Relaxed structures: NiCu

Films of NiCu with (11-20) faces were cut to different thicknesses. Each has the bulk's composition, and bare surfaces. Indices refer to the conventional cell of the ordered crystal (R-3m). On the cubic axes of the simpler crystal in which Ni and Cu aren't told apart, (11-20) is of the type {110}. The in-plane lattice was held at the bulk's, and all atoms relaxed.

The (11-20) surface of NiCu (R-3m), 3.7 Å film, spin-polarized, relaxed in PBEsol (VASP):
6
Lattice="4.3131 0.0021 0 -1.4187 4.0397 0 0 0 15.4735" pbc="T T F"
Cu -0.709 2.02 6.524
Ni 2.157 0.001 6.611
Cu 0 0 7.737
Ni 1.447 2.021 7.737
Ni 2.157 0.001 8.863
Cu -0.709 2.02 8.949

The (11-20) surface of NiCu (R-3m), 4.9 Å film, spin-polarized, relaxed in PBEsol (VASP):
8
Lattice="4.3131 0.0021 0 -1.4187 4.0397 0 0 0 16.7102" pbc="T T F"
Cu -0.709 2.02 6.532
Ni 2.157 0.001 6.634
Cu 0 0 7.691
Ni 1.447 2.021 7.707
Ni 2.157 0.001 9.003
Cu -0.709 2.02 9.019
Ni 1.447 2.021 10.076
Cu 0 0 10.178

The (11-20) surface of NiCu (R-3m), 6.2 Å film, spin-polarized, relaxed in PBEsol (VASP):
10
Lattice="4.3131 0.0021 0 -1.4187 4.0397 0 0 0 17.947" pbc="T T F"
Cu -0.709 2.02 6.514
Ni 2.157 0.001 6.638
Cu 0 0 7.688
Ni 1.447 2.021 7.714
Ni 2.157 0.001 8.973
Cu -0.709 2.02 8.973
Ni 1.447 2.021 10.233
Cu 0 0 10.259
Ni 2.157 0.001 11.309
Cu -0.709 2.02 11.433

The (11-20) surface of NiCu (R-3m), 7.4 Å film, spin-polarized, relaxed in PBEsol (VASP):
12
Lattice="4.3131 0.0021 0 -1.4187 4.0397 0 0 0 19.1837" pbc="T T F"
Cu -0.709 2.02 6.523
Ni 2.157 0.001 6.637
Cu 0 0 7.686
Ni 1.447 2.021 7.732
Ni 2.157 0.001 8.973
Cu -0.709 2.02 8.977
Cu 0 0 10.207
Ni 1.447 2.021 10.21
Ni 2.157 0.001 11.452
Cu -0.709 2.02 11.498
Ni 1.447 2.021 12.547
Cu 0 0 12.661
